Relaxed structures: Bi

Hydrostatic pressure was applied to Bi. The atoms and the lattice relaxed at each pressure.

Bi (P4/nmm), at 0.5 GPa, relaxed in PBEsol (GPAW):
{"group": "P4/nmm", "origin": 2, "cell": {"a": 4.519, "c": 3.225}, "sites": [["Bi", "2c", 0.25, 0.25, 0.4468]]}

Bi (P4/nmm), at 0.5 GPa, relaxed in optB88-vdW (VASP):
{"group": "P4/nmm", "origin": 2, "cell": {"a": 4.611, "c": 3.26}, "sites": [["Bi", "2c", 0.25, 0.25, 0.4688]]}

Bi (P4/nmm), at 1 GPa, relaxed in PBEsol (GPAW):
{"group": "P4/nmm", "origin": 2, "cell": {"a": 4.504, "c": 3.216}, "sites": [["Bi", "2c", 0.25, 0.25, 0.5545]]}

Bi (P4/nmm), at 1 GPa, relaxed in optB88-vdW (VASP):
{"group": "P4/nmm", "origin": 2, "cell": {"a": 4.594, "c": 3.251}, "sites": [["Bi", "2c", 0.25, 0.25, 0.535]]}

Bi (P4/nmm), at 1.5 GPa, relaxed in optB88-vdW (VASP):
{"group": "P4/nmm", "origin": 2, "cell": {"a": 4.576, "c": 3.245}, "sites": [["Bi", "2c", 0.25, 0.25, 0.4606]]}

Bi (P4/nmm), at 2 GPa, relaxed in PBEsol (VASP) (doubtful):
{"group": "P4/nmm", "origin": 2, "cell": {"a": 4.452, "c": 3.223}, "sites": [["Bi", "2c", 0.25, 0.25, 0.5796]]}

Bi (P4/nmm), at 2 GPa, relaxed in optB88-vdW (VASP):
{"group": "P4/nmm", "origin": 2, "cell": {"a": 4.558, "c": 3.238}, "sites": [["Bi", "2c", 0.25, 0.25, 0.5458]]}
